Relaxed structures: IrCo2

In IrCo2, every Co atom was replaced by Al, Ni or Ru. Each began in the structure of IrCo2, and the atoms and the lattice relaxed within its symmetry.

IrRu2 (I4/mcm), relaxed in PBE (VASP):
{"group": "I4/mcm", "cell": {"a": 5.961, "c": 5.139}, "sites": [["Ir", "4a", 0, 0, 0.25], ["Ru", "8h", 0.1359, 0.3641, 0.5]]}

IrAl2 (I4/mcm), held on the lattice of IrCo2, relaxed in PBE (VASP):
{"group": "I4/mcm", "cell": {"a": 5.716, "c": 4.99}, "sites": [["Al", "8h", 0.1592, 0.3408, 0.5], ["Ir", "4a", 0, 0, 0.25]]}
